NiAgSn6 (R-3)

The starting structure is a calculated one from the Alexandria database (agm003765389).

Method
We optimised the atoms and lattice with plane-wave r2SCAN in our DFT code, keeping the symmetry. For comparison we relaxed it with the hybrid HSE06 (our DFT code), PBEsol (our DFT code) and the machine-learned potential PET-OMat-S.

Computing times, on virtual CPUs of a shared AMD EPYC server
Method | k-points | One run
r2SCAN (our DFT code) | 7×7×7 | 72 s on 1 CPU
r2SCAN (VASP) | 7×7×7 | not given
PBEsol (our DFT code) | 7×7×7 | 50 s on 1 CPU
MS-B86bl (VASP) | 7×7×7 | not given
r2SCAN (our DFT code, second run) | 7×7×7 | 43 s on 1 CPU
HSE06 (our DFT code) | 6×6×6 | 36 s on 8 CPUs
PET-OMat-S | n/a | under 1 s on 1 CPU
PBEsol+DMFT (w2dynamics) | 6×6×6 | not given
One run is the wall time to compute the 8-atom cell from scratch, at fixed geometry with those k-points, plus any analysis of its bands, orbitals and charges, which differs between methods. DMFT's k-points and times are for primitive cells, which can have fewer atoms, and one run covers its bands and all the iterations of its loop.

The properties listed below are for a state with no moment on Ni. HSE06 tends to make a metal's bands too wide and its moments too large, so a GGA is often nearer to measurement. The density of states is a broadened average over interpolated bands, and can be 20% or more from the value at the Fermi level itself.

Structure
The crystal is trigonal (R-3). Its primitive cell in extended XYZ format, in Å:
8
Lattice="3.2231 1.8608 5.3755 -3.2231 1.8608 5.3755 0 -3.7217 5.3755" pbc="T T T"
Ni 0 0 0
Ag 0 0 8.063
Sn 2.498 0.187 9.453
Sn -2.498 -0.187 6.673
Sn -1.087 -2.257 9.453
Sn 1.087 2.257 6.673
Sn -1.411 2.07 9.453
Sn 1.411 -2.07 6.673

Properties
Property | Method and value
Formation energy (eV/atom) | r2SCAN gives 0.101, HSE06 gives 0.058, PBEsol gives −0.039, PET-OMat-S gives −0.007
Volume per atom (Å³) | r2SCAN gives 24.18, HSE06 gives 24.16, PBEsol gives 23.53, PET-OMat-S gives 24.74
Bulk modulus (GPa) | PBEsol gives 66, PET-OMat-S gives 52
Density of states at E_F (states/eV per atom) | r2SCAN gives 0.42, HSE06 gives 0.32, PBEsol gives 0.44
Highest phonon at Γ (cm⁻¹) | PBEsol gives 235, PET-OMat-S gives 209

It has no band gap in r2SCAN. It has none in HSE06 either. Dynamical mean-field theory (PBEsol+DMFT in w2dynamics; U = 8.5 eV and J = 0.93 eV on Ni d) describes the paramagnet at 600 K. Such results depend on U and J. The paramagnet is a Fermi liquid. It has a mass enhancement of 1.0 and no large unscreened d moment.

Stability
At 0 K, PBEsol finds no imaginary vibration at the zone centre. In r2SCAN it is unstable against its elements.